Relaxed structures: CSi7

In CSi7, one Si atom in 28 (site 2 of 3) was replaced by Al, As or Sb. All runs used one cell of 32 atoms, in which the atoms and the lattice relaxed.

Al substituting for Si (site 2 of 3) in CSi7 (R3), 1 in 28, relaxed in PBEsol (VASP):
{"group": "R3", "cell": {"a": 8.785, "c": 22.515}, "sites": [["Al", "3a", 0, 0, 0.0894], ["C", "3a", 0, 0, 0.1795], ["C", "3a", 0, 0, 0.4209], ["C", "3a", 0, 0, 0.6718], ["C", "3a", 0, 0, 0.9229], ["Si", "3a", 0, 0, 0.3359], ["Si", "3a", 0, 0, 0.5874], ["Si", "3a", 0, 0, 0.8384], ["Si", "9b", 0.0024, 0.7756, 0.4339], ["Si", "9b", 0.009, 0.7839, 0.1862], ["Si", "9b", 0.0145, 0.7848, 0.9364], ["Si", "9b", 0.0168, 0.786, 0.6855], ["Si", "9b", 0.0937, 0.3912, 0.7286], ["Si", "9b", 0.0999, 0.3983, 0.9768], ["Si", "9b", 0.1058, 0.3975, 0.2262], ["Si", "9b", 0.1124, 0.3939, 0.4774]]}

As substituting for Si (site 2 of 3) in CSi7 (R3), 1 in 28, relaxed in PBEsol (VASP):
{"group": "R3", "cell": {"a": 8.753, "c": 22.577}, "sites": [["As", "3a", 0, 0, 0.9178], ["C", "3a", 0, 0, 0.0768], ["C", "3a", 0, 0, 0.3265], ["C", "3a", 0, 0, 0.5772], ["C", "3a", 0, 0, 0.8297], ["Si", "3a", 0, 0, 0.1612], ["Si", "3a", 0, 0, 0.4108], ["Si", "3a", 0, 0, 0.6615], ["Si", "9b", 0.0421, 0.2818, 0.9391], ["Si", "9b", 0.0429, 0.2732, 0.1863], ["Si", "9b", 0.048, 0.2718, 0.6898], ["Si", "9b", 0.0491, 0.2737, 0.4378], ["Si", "9b", 0.1092, 0.6706, 0.4822], ["Si", "9b", 0.1111, 0.6702, 0.7318], ["Si", "9b", 0.1124, 0.6738, 0.9812], ["Si", "9b", 0.1147, 0.6762, 0.2312]]}

Sb substituting for Si (site 2 of 3) in CSi7 (R3), 1 in 28, relaxed in PBEsol (VASP):
{"group": "R3", "cell": {"a": 8.823, "c": 22.615}, "sites": [["C", "3a", 0, 0, 0.0753], ["C", "3a", 0, 0, 0.3276], ["C", "3a", 0, 0, 0.5782], ["C", "3a", 0, 0, 0.8254], ["Sb", "3a", 0, 0, 0.9224], ["Si", "3a", 0, 0, 0.1595], ["Si", "3a", 0, 0, 0.4114], ["Si", "3a", 0, 0, 0.6625], ["Si", "9b", 0.0005, 0.7753, 0.8152], ["Si", "9b", 0.0336, 0.4088, 0.6061], ["Si", "9b", 0.0438, 0.2682, 0.6916], ["Si", "9b", 0.0507, 0.275, 0.1844], ["Si", "9b", 0.0557, 0.274, 0.4389], ["Si", "9b", 0.1129, 0.6741, 0.2316], ["Si", "9b", 0.1134, 0.6735, 0.7306], ["Si", "9b", 0.1164, 0.677, 0.9809]]}
